Relaxed structures: ZrCuSiP

Films of ZrCuSiP with (100) faces were cut to different thicknesses. Each has the bulk's composition, and bare surfaces. Indices refer to the conventional cell of the ordered crystal (P4/nmm). The in-plane lattice was held at the bulk's, and all atoms relaxed.

ZrCuSiP (P4/nmm), relaxed in WC (SIESTA):
{"group": "P4/nmm", "origin": 2, "cell": {"a": 3.571, "c": 9.402}, "sites": [["Cu", "2b", 0.25, 0.75, 0.5], ["P", "2c", 0.25, 0.25, 0.3271], ["Si", "2a", 0.25, 0.75, 0], ["Zr", "2c", 0.25, 0.25, 0.77]]}

The (100) surface of ZrCuSiP (P4/nmm), 3.6 Å film, relaxed in PBEsol (GPAW):
8
Lattice="3.563 0 0 0 9.3591 0 0 0 14.7815" pbc="T T F"
P 0 3.833 6.007
Cu 1.782 5.169 6.456
Si 1.782 8.9 6.753
Zr 1.782 2.283 6.969
Zr 0 7.076 7.812
Si 0 0.459 8.029
Cu 0 4.19 8.326
P 1.782 5.526 8.775

The (100) surface of ZrCuSiP (P4/nmm), 3.6 Å film, relaxed in WC (SIESTA):
8
Lattice="3.5702 0 0 0 9.4031 0 0 0 14.7815" pbc="T T F"
P 0 3.831 5.973
Cu 1.785 5.195 6.472
Si 1.785 8.942 6.732
Zr 1.785 2.279 6.946
Zr 0 7.124 7.836
Si 0 0.461 8.05
Cu 0 4.208 8.31
P 1.785 5.572 8.808

The (100) surface of ZrCuSiP (P4/nmm), 5.3 Å film, relaxed in PBEsol (GPAW):
12
Lattice="3.563 0 0 0 9.3591 0 0 0 16.5631" pbc="T T F"
P 0 3.224 6.478
Cu 1.782 4.651 6.508
Si 1.782 9.25 6.549
Zr 0 7.081 6.61
Zr 1.782 2.192 8.282
Cu 0 4.708 8.282
P 1.782 6.46 8.282
Si 0 9.329 8.282
Zr 0 7.081 9.953
Si 1.782 9.25 10.014
P 0 3.224 10.085
Cu 1.782 4.651 10.055

The (100) surface of ZrCuSiP (P4/nmm), 5.3 Å film, relaxed in WC (SIESTA):
12
Lattice="3.5702 0 0 0 9.4031 0 0 0 16.5631" pbc="T T F"
P 0 3.221 6.453
Cu 1.785 4.682 6.517
Si 1.785 9.301 6.528
Zr 0 7.124 6.607
Zr 1.785 2.201 8.282
Cu 0 4.718 8.282
P 1.785 6.487 8.282
Si 0 9.372 8.282
Cu 1.785 4.682 10.046
Zr 0 7.124 9.956
Si 1.785 9.301 10.035
P 0 3.221 10.11

The (100) surface of ZrCuSiP (P4/nmm), 7.1 Å film, relaxed in WC (SIESTA):
16
Lattice="3.5702 0 0 0 9.4031 0 0 0 18.3446" pbc="T T F"
P 0 3.386 6.343
Si 1.785 9.291 6.548
Cu 1.785 4.782 6.592
Zr 0 7.176 6.714
Zr 1.785 2.227 8.114
Si 0 9.393 8.228
Cu 0 4.705 8.333
P 1.785 6.411 8.391
P 0 2.992 9.953
Cu 1.785 4.698 10.011
Si 1.785 0.01 10.117
Zr 0 7.176 10.231
Zr 1.785 2.227 11.631
Si 0 0.112 11.796
Cu 0 4.621 11.752
P 1.785 6.017 12.002
